Relaxed structures: ScInCrF6

Films of ScInCrF6 with (100) faces were cut to different thicknesses. Each has the bulk's composition, and bare surfaces. Indices refer to the conventional cell of the ordered crystal (C2). The in-plane lattice was held at the bulk's, and all atoms relaxed.

ScInCrF6 (C2), spin-polarized, relaxed in PBEsol:
{"group": "C2", "cell": {"a": 5.823, "b": 9.363, "c": 5.79, "beta": 91.97}, "sites": [["Cr", "2a", 0, 0.3346, 0], ["F", "4c", 0.1311, 0.174, 0.1777], ["F", "4c", 0.1411, 0.8655, 0.2274], ["F", "4c", 0.1938, 0.4789, 0.1592], ["In", "2b", 0, 0.6774, 0.5], ["Sc", "2a", 0, 0.9973, 0]]}

ScInCrF6 (C2), spin-polarized, relaxed in r2SCAN:
{"group": "C2", "cell": {"a": 5.823, "b": 9.45, "c": 5.791, "beta": 91.3}, "sites": [["Cr", "2a", 0, 0.3344, 0], ["F", "4c", 0.1289, 0.173, 0.1784], ["F", "4c", 0.1423, 0.8653, 0.2242], ["F", "4c", 0.1939, 0.4782, 0.1608], ["In", "2b", 0, 0.6803, 0.5], ["Sc", "2a", 0, 0.9986, 0]]}

The (100) surface of ScInCrF6 (C2), 5.8 Å film, spin-polarized, relaxed in HSE06:
18
Lattice="5.9755 0 0 0 9.5118 0 0 0 18.164" pbc="T T F"
In 4.333 2.833 6.403
F 2.749 4.198 7.399
F 0.182 9.048 7.761
F 0.127 3.339 7.997
F 0.46 6.081 7.956
F 3.313 8.614 8.111
Cr 1.565 7.703 8.266
F 3.882 1.609 8.693
Sc 1.477 4.573 8.872
Sc 4.808 9.329 9.292
F 2.403 6.365 9.471
Cr 4.72 2.947 9.898
F 2.972 3.859 10.053
F 5.825 1.325 10.208
F 0.183 8.095 10.167
F 0.127 4.292 10.403
F 3.536 8.954 10.765
In 1.952 7.589 11.761

The (100) surface of ScInCrF6 (C2), 5.8 Å film, spin-polarized, relaxed in PBEsol:
18
Lattice="5.7898 0 0 0 9.3632 0 0 0 18.164" pbc="T T F"
In 4.085 2.594 6.479
F 2.601 4.085 7.392
F 0.258 8.958 7.75
F 0.006 3.327 7.966
F 0.356 6.086 8.047
F 3.291 8.505 8.061
Cr 1.584 7.597 8.238
F 3.633 1.574 8.806
Sc 1.364 4.522 8.857
Sc 4.726 9.203 9.307
F 2.456 6.256 9.358
Cr 4.506 2.915 9.926
F 5.733 1.404 10.117
F 2.798 3.824 10.103
F 0.294 8.009 10.198
F 0.042 4.277 10.414
F 3.489 8.767 10.772
In 2.005 7.276 11.685

The (100) surface of ScInCrF6 (C2), 5.8 Å film, spin-polarized, relaxed in r2SCAN:
18
Lattice="5.7917 0 0 0 9.4487 0 0 0 18.164" pbc="T T F"
In 4.086 2.629 6.48
F 2.626 4.095 7.449
F 0.279 9.059 7.731
F 5.767 3.363 8.006
F 0.367 6.13 8.027
F 3.322 8.575 8.026
Cr 1.6 7.666 8.212
F 3.65 1.591 8.781
Sc 1.351 4.571 8.884
Sc 4.741 9.296 9.28
F 2.441 6.316 9.383
Cr 4.492 2.942 9.952
F 5.725 1.406 10.137
F 2.77 3.851 10.138
F 0.324 8.087 10.158
F 0.021 4.335 10.433
F 3.466 8.82 10.715
In 2.005 7.353 11.684

The (100) surface of ScInCrF6 (C2), 8.7 Å film, spin-polarized, relaxed in HSE06:
27
Lattice="5.9755 0 0 0 9.5118 0 0 0 21.0733" pbc="T T F"
F 0.567 6.44 6.435
F 1.005 3.458 6.544
F 0.784 9.428 6.597
In 2.442 1.553 6.73
F 4.26 3.995 7.338
Sc 5.931 4.813 7.446
Cr 5.91 7.997 7.527
F 5.082 6.448 8.447
F 5.07 9.203 8.855
F 0.752 4.328 9.226
F 1.07 1.511 9.621
F 1.458 8.124 9.625
Cr 0.206 2.986 10.537
In 3.194 6.574 10.537
Sc 0.206 9.352 10.537
F 4.93 8.124 11.448
F 5.318 1.511 11.452
F 5.636 4.328 11.848
F 1.318 9.203 12.218
F 1.306 6.448 12.627
Cr 0.478 7.997 13.546
Sc 0.457 4.813 13.627
F 2.128 3.995 13.735
In 3.946 1.553 14.344
F 5.383 3.458 14.529
F 5.604 9.428 14.477
F 5.821 6.44 14.638

The (100) surface of ScInCrF6 (C2), 8.7 Å film, spin-polarized, relaxed in PBEsol:
27
Lattice="5.7898 0 0 0 9.3632 0 0 0 21.0733" pbc="T T F"
F 0.539 6.355 6.484
F 1.094 3.408 6.649
F 0.753 9.283 6.661
In 2.466 1.479 7.04
F 4.176 3.819 7.526
Sc 0.015 4.727 7.538
Cr 5.686 7.875 7.57
F 4.878 6.349 8.511
F 4.865 9.096 8.864
F 0.865 4.329 9.315
F 1.068 1.536 9.62
F 1.455 8.006 9.629
Cr 0.2 2.985 10.537
In 3.095 6.387 10.537
Sc 0.2 9.214 10.537
F 4.735 8.006 11.444
F 5.121 1.536 11.453
F 5.325 4.329 11.758
F 1.325 9.096 12.21
F 1.312 6.349 12.562
F 2.014 3.819 13.548
Sc 0.385 4.727 13.535
Cr 0.504 7.875 13.503
In 3.723 1.479 14.033
F 5.095 3.408 14.424
F 5.437 9.283 14.412
F 5.65 6.355 14.589

The (100) surface of ScInCrF6 (C2), 8.7 Å film, spin-polarized, relaxed in r2SCAN:
27
Lattice="5.7917 0 0 0 9.4487 0 0 0 21.0733" pbc="T T F"
F 0.567 6.412 6.491
F 0.987 3.359 6.656
F 0.724 9.413 6.676
In 2.422 1.502 6.984
F 4.079 4.003 7.472
Sc 5.776 4.78 7.514
Cr 5.695 7.954 7.575
F 4.941 6.412 8.548
F 4.83 9.14 8.895
F 0.821 4.323 9.285
F 1.041 1.512 9.587
F 1.442 8.07 9.591
Cr 0.2 2.977 10.537
In 3.096 6.463 10.537
Sc 0.2 9.284 10.537
F 5.151 1.512 11.486
F 4.75 8.07 11.482
F 5.371 4.323 11.788
F 1.361 9.14 12.178
F 1.25 6.412 12.526
Cr 0.496 7.954 13.498
F 2.113 4.003 13.602
Sc 0.416 4.78 13.559
In 3.769 1.502 14.089
F 5.204 3.359 14.417
F 5.468 9.413 14.398
F 5.625 6.412 14.582

The (100) surface of ScInCrF6 (C2), 11.6 Å film, spin-polarized, relaxed in HSE06:
36
Lattice="5.9755 0 0 0 9.5118 0 0 0 23.9826" pbc="T T F"
F 0.68 6.454 6.478
F 1.037 3.464 6.605
F 0.938 9.451 6.595
In 2.552 1.623 6.738
F 4.28 4.097 7.301
Sc 0.001 4.848 7.48
Cr 0.047 8.043 7.522
F 5.128 6.525 8.44
F 5.188 9.293 8.818
F 0.74 4.38 9.276
F 1.529 8.172 9.605
F 1.218 1.571 9.799
In 3.276 6.497 10.431
Sc 0.279 9.392 10.517
Cr 0.185 3.03 10.609
F 5.258 1.464 11.408
F 5.012 8.094 11.396
F 5.181 4.354 11.705
F 1.31 9.11 12.278
F 1.479 3.338 12.587
F 1.234 6.22 12.575
Cr 0.331 7.786 13.374
Sc 0.236 4.636 13.466
In 3.216 1.741 13.552
F 5.273 6.327 14.184
F 4.962 3.416 14.378
F 5.751 9.136 14.707
F 1.303 4.537 15.165
F 1.363 1.769 15.543
Sc 0.515 0.092 16.503
Cr 0.469 3.287 16.461
F 2.211 8.853 16.682
In 3.939 6.379 17.245
F 5.553 4.695 17.387
F 5.454 8.22 17.377
F 5.812 1.699 17.504

The (100) surface of ScInCrF6 (C2), 11.6 Å film, spin-polarized, relaxed in PBEsol:
36
Lattice="5.7898 0 0 0 9.3632 0 0 0 23.9826" pbc="T T F"
F 0.604 6.353 6.54
F 1.052 3.374 6.744
F 0.884 9.283 6.681
In 2.533 1.54 7.126
F 4.117 3.953 7.505
Sc 0.011 4.751 7.595
Cr 5.771 7.906 7.586
F 4.906 6.418 8.543
F 4.963 9.17 8.853
F 0.841 4.393 9.382
F 1.532 8.059 9.639
F 1.201 1.584 9.776
In 3.147 6.326 10.475
Sc 0.263 9.252 10.532
Cr 0.182 3.02 10.604
F 5.082 1.494 11.422
F 4.813 7.979 11.424
F 4.993 4.325 11.683
F 1.297 9.006 12.299
F 1.476 3.298 12.559
F 1.208 6.175 12.561
Cr 0.318 7.702 13.379
In 3.142 1.644 13.508
Sc 0.237 4.57 13.451
F 5.088 6.266 14.207
F 4.758 3.378 14.343
F 5.448 9.075 14.601
F 1.327 4.488 15.13
F 1.383 1.737 15.439
Sc 0.488 0.069 16.388
Cr 0.519 3.224 16.396
F 2.173 8.634 16.478
In 3.756 6.221 16.857
F 5.238 8.056 17.239
F 5.406 4.601 17.302
F 5.685 1.672 17.443

The (100) surface of ScInCrF6 (C2), 11.6 Å film, spin-polarized, relaxed in r2SCAN:
36
Lattice="5.7917 0 0 0 9.4487 0 0 0 23.9826" pbc="T T F"
F 0.658 6.419 6.55
F 0.891 9.431 6.671
F 0.97 3.345 6.789
In 2.515 1.576 7.098
F 4.045 4.171 7.435
Sc 5.789 4.822 7.577
Cr 0.018 8.009 7.574
F 4.98 6.514 8.571
F 4.969 9.248 8.865
F 0.756 4.4 9.385
F 1.553 8.146 9.554
F 1.205 1.576 9.766
In 3.18 6.401 10.419
Sc 0.296 9.314 10.526
Cr 0.158 3 10.615
F 4.857 7.999 11.401
F 5.122 1.435 11.458
F 4.938 4.278 11.722
F 1.354 9.002 12.26
F 1.169 6.159 12.525
F 1.434 3.274 12.582
Cr 0.342 7.725 13.368
Sc 0.204 4.589 13.456
In 3.111 1.676 13.564
F 5.086 6.3 14.217
F 4.739 3.421 14.429
F 5.536 9.125 14.598
F 1.322 4.524 15.118
F 1.311 1.79 15.412
Sc 0.503 0.098 16.406
Cr 0.482 3.285 16.408
F 2.247 8.895 16.548
In 3.776 6.301 16.884
F 5.321 8.069 17.193
F 5.4 4.706 17.312
F 5.633 1.694 17.432
